Relaxed structures: LiHClBr

In LiHClBr, a fraction x of the Cl atoms was replaced by I. Every composition used one cell of 12 atoms with 3 of these sites, and the atoms and the lattice relaxed.

LiHClBr (Cm), relaxed in r2SCAN (our DFT code):
{"group": "Cm", "cell": {"a": 7.132, "b": 4.15, "c": 7.088, "beta": 120.07}, "sites": [["Br", "2a", 0.2715, 0, 0.8735], ["Cl", "2a", 0.2934, 0, 0.3835], ["H", "2a", 0.2453, 0, 0.5405], ["Li", "2a", 0.4969, 0.5, 0.0003]]}

LiHClBr (Cm), relaxed in PBEsol (our DFT code):
{"group": "Cm", "cell": {"a": 7.114, "b": 4.121, "c": 6.887, "beta": 119.12}, "sites": [["Br", "2a", 0.231, 0.5, 0.1349], ["Cl", "2a", 0.2076, 0.5, 0.6214], ["H", "2a", 0.2505, 0.5, 0.4501], ["Li", "2a", 0.0039, 0, 0.9957]]}

LiHClBr (Cm), relaxed in MS-PBEl (VASP):
{"group": "Cm", "cell": {"a": 7.366, "b": 4.255, "c": 7.363, "beta": 118.78}, "sites": [["Br", "2a", 0.2902, 0, 0.8938], ["Cl", "2a", 0.2835, 0, 0.3837], ["H", "2a", 0.2306, 0, 0.5284], ["Li", "2a", 0.0027, 0, 0.992]]}

LiHClBr (Cm), relaxed in LDA (SIESTA):
{"group": "Cm", "cell": {"a": 6.612, "b": 3.881, "c": 6.59, "beta": 117.1}, "sites": [["Br", "2a", 0.2413, 0, 0.8393], ["Cl", "2a", 0.3166, 0, 0.3709], ["H", "2a", 0.2679, 0, 0.5581], ["Li", "2a", 0.4813, 0.5, 0.0297]]}

Li3H3ICl2Br3 (Cm), relaxed in PBEsol (our DFT code):
{"group": "Cm", "cell": {"a": 7.161, "b": 12.456, "c": 7.154, "beta": 118.79}, "sites": [["Br", "2a", 0.284, 0, 0.8881], ["Br", "4b", 0.2645, 0.3288, 0.8592], ["Cl", "4b", 0.2926, 0.3356, 0.3812], ["H", "2a", 0.258, 0, 0.5895], ["H", "4b", 0.2401, 0.3299, 0.5375], ["I", "2a", 0.3037, 0, 0.3773], ["Li", "2a", 0.4692, 0.5, 0.9627], ["Li", "4b", 0.0058, 0.3303, 0.0101]]}

Li3H3ICl2Br3 (Cm), relaxed in LDA (SIESTA):
{"group": "Cm", "cell": {"a": 6.761, "b": 11.821, "c": 6.93, "beta": 118.41}, "sites": [["Br", "2a", 0.2378, 0.5, 0.1443], ["Br", "4b", 0.2607, 0.1748, 0.1597], ["Cl", "4b", 0.1814, 0.163, 0.6115], ["H", "2a", 0.241, 0.5, 0.4173], ["H", "4b", 0.2425, 0.1736, 0.4472], ["I", "2a", 0.1864, 0.5, 0.6398], ["Li", "2a", 0.0472, 0, 0.0411], ["Li", "4b", 0.4987, 0.1694, 0.9633]]}

Li3H3I2ClBr3 (Cm), relaxed in LDA (SIESTA):
{"group": "Cm", "cell": {"a": 6.885, "b": 12.059, "c": 7.111, "beta": 118.61}, "sites": [["Br", "2a", 0.4314, 0, 0.1566], ["Br", "4b", 0.4111, 0.3411, 0.1464], ["Cl", "2a", 0.3455, 0, 0.6003], ["H", "2a", 0.4139, 0, 0.447], ["H", "4b", 0.4096, 0.343, 0.4241], ["I", "4b", 0.3434, 0.3298, 0.6291], ["Li", "2a", 0.1574, 0.5, 0.9506], ["Li", "4b", 0.2014, 0.1658, 0.0262]]}

LiHIBr (Cm), relaxed in r2SCAN (our DFT code):
{"group": "Cm", "cell": {"a": 7.357, "b": 4.33, "c": 7.666, "beta": 117.05}, "sites": [["Br", "2a", 0.3839, 0, 0.1082], ["H", "2a", 0.1886, 0.5, 0.4495], ["I", "2a", 0.428, 0.5, 0.6143], ["Li", "2a", 0.0085, 0, 0.03]]}

LiHIBr (Cm), relaxed in PBEsol (our DFT code):
{"group": "Cm", "cell": {"a": 7.269, "b": 4.282, "c": 7.481, "beta": 118.79}, "sites": [["Br", "2a", 0.2318, 0.5, 0.1252], ["H", "2a", 0.2518, 0.5, 0.4323], ["I", "2a", 0.1869, 0.5, 0.6194], ["Li", "2a", 0.0225, 0, 0.0253]]}

LiHIBr (Cm), relaxed in LDA (SIESTA):
{"group": "Cm", "cell": {"a": 6.981, "b": 4.115, "c": 7.246, "beta": 118.5}, "sites": [["Br", "2a", 0.2489, 0, 0.8548], ["H", "2a", 0.2565, 0, 0.5743], ["I", "2a", 0.3295, 0, 0.3795], ["Li", "2a", 0.472, 0.5, 0.9893]]}
